Relaxed structures: Ge5SnSiC5

A uniaxial stress strained Ge5SnSiC5 along [010]. Positive strain is tensile. Indices refer to the conventional cell of the ordered crystal (Pm). The atoms and the rest of the lattice relaxed, so that the only stress is the imposed one.

Ge5SnSiC5 (Pm), relaxed in PBEsol (VASP):
{"group": "Pm", "cell": {"a": 6.157, "b": 3.25, "c": 8.335, "beta": 91.66}, "sites": [["C", "1a", 0.3334, 0, 0.5661], ["C", "1a", 0.6524, 0, 0.9047], ["C", "1b", 0.5602, 0.5, 0.2753], ["C", "1b", 0.7812, 0.5, 0.3723], ["C", "1b", 0.8084, 0.5, 0.5642], ["Ge", "1a", 0.3762, 0, 0.3303], ["Ge", "1a", 0.6506, 0, 0.6617], ["Ge", "1a", 0.9592, 0, 0.3115], ["Ge", "1b", 0.21, 0.5, 0.8797], ["Ge", "1b", 0.546, 0.5, 0.0187], ["Si", "1b", 0.1585, 0.5, 0.6021], ["Sn", "1a", 0.9638, 0, 0.0135]]}

Ge5SnSiC5 (Pm), -1% uniaxial strain along [010], relaxed in PBEsol (VASP):
{"group": "Pm", "cell": {"a": 6.168, "b": 3.217, "c": 8.345, "beta": 91.76}, "sites": [["C", "1a", 0.3339, 0, 0.566], ["C", "1a", 0.6528, 0, 0.9045], ["C", "1b", 0.5601, 0.5, 0.2751], ["C", "1b", 0.781, 0.5, 0.3724], ["C", "1b", 0.8084, 0.5, 0.5642], ["Ge", "1a", 0.376, 0, 0.3306], ["Ge", "1a", 0.6507, 0, 0.6618], ["Ge", "1a", 0.9596, 0, 0.3116], ["Ge", "1b", 0.2102, 0.5, 0.8792], ["Ge", "1b", 0.5453, 0.5, 0.0187], ["Si", "1b", 0.1585, 0.5, 0.602], ["Sn", "1a", 0.9634, 0, 0.0139]]}

Ge5SnSiC5 (Pm), -0.5% uniaxial strain along [010], relaxed in PBEsol (VASP):
{"group": "Pm", "cell": {"a": 6.163, "b": 3.233, "c": 8.34, "beta": 91.71}, "sites": [["C", "1a", 0.3336, 0, 0.5661], ["C", "1a", 0.6526, 0, 0.9046], ["C", "1b", 0.5602, 0.5, 0.2752], ["C", "1b", 0.7811, 0.5, 0.3723], ["C", "1b", 0.8084, 0.5, 0.5642], ["Ge", "1a", 0.3761, 0, 0.3305], ["Ge", "1a", 0.6507, 0, 0.6618], ["Ge", "1a", 0.9594, 0, 0.3115], ["Ge", "1b", 0.2101, 0.5, 0.8794], ["Ge", "1b", 0.5456, 0.5, 0.0187], ["Si", "1b", 0.1585, 0.5, 0.6021], ["Sn", "1a", 0.9636, 0, 0.0137]]}

Ge5SnSiC5 (Pm), +0.5% uniaxial strain along [010], relaxed in PBEsol (VASP):
{"group": "Pm", "cell": {"a": 6.151, "b": 3.266, "c": 8.331, "beta": 91.61}, "sites": [["C", "1a", 0.3331, 0, 0.5661], ["C", "1a", 0.6522, 0, 0.9047], ["C", "1b", 0.5603, 0.5, 0.2755], ["C", "1b", 0.7813, 0.5, 0.3722], ["C", "1b", 0.8085, 0.5, 0.5642], ["Ge", "1a", 0.3763, 0, 0.3301], ["Ge", "1a", 0.6505, 0, 0.6616], ["Ge", "1a", 0.9591, 0, 0.3114], ["Ge", "1b", 0.21, 0.5, 0.8799], ["Ge", "1b", 0.5463, 0.5, 0.0187], ["Si", "1b", 0.1584, 0.5, 0.6023], ["Sn", "1a", 0.964, 0, 0.0132]]}

Ge5SnSiC5 (Pm), +1% uniaxial strain along [010], relaxed in PBEsol (VASP):
{"group": "Pm", "cell": {"a": 6.145, "b": 3.282, "c": 8.327, "beta": 91.54}, "sites": [["C", "1a", 0.3328, 0, 0.5662], ["C", "1a", 0.6519, 0, 0.9048], ["C", "1b", 0.5604, 0.5, 0.2756], ["C", "1b", 0.7815, 0.5, 0.3722], ["C", "1b", 0.8085, 0.5, 0.5642], ["Ge", "1a", 0.3764, 0, 0.33], ["Ge", "1a", 0.6505, 0, 0.6616], ["Ge", "1a", 0.959, 0, 0.3112], ["Ge", "1b", 0.2099, 0.5, 0.8801], ["Ge", "1b", 0.5466, 0.5, 0.0187], ["Si", "1b", 0.1583, 0.5, 0.6024], ["Sn", "1a", 0.9643, 0, 0.0129]]}

Ge5SnSiC5 (Pm), +1% uniaxial strain along [010], other dimensions held, relaxed in PBEsol (VASP):
{"group": "Pm", "cell": {"a": 6.157, "b": 3.282, "c": 8.335, "beta": 91.66}, "sites": [["C", "1a", 0.3332, 0, 0.5661], ["C", "1a", 0.652, 0, 0.9047], ["C", "1b", 0.5603, 0.5, 0.2756], ["C", "1b", 0.7812, 0.5, 0.3722], ["C", "1b", 0.8084, 0.5, 0.5641], ["Ge", "1a", 0.3764, 0, 0.33], ["Ge", "1a", 0.6507, 0, 0.6615], ["Ge", "1a", 0.9586, 0, 0.3114], ["Ge", "1b", 0.2095, 0.5, 0.8803], ["Ge", "1b", 0.5466, 0.5, 0.0185], ["Si", "1b", 0.1589, 0.5, 0.6024], ["Sn", "1a", 0.9641, 0, 0.0131]]}
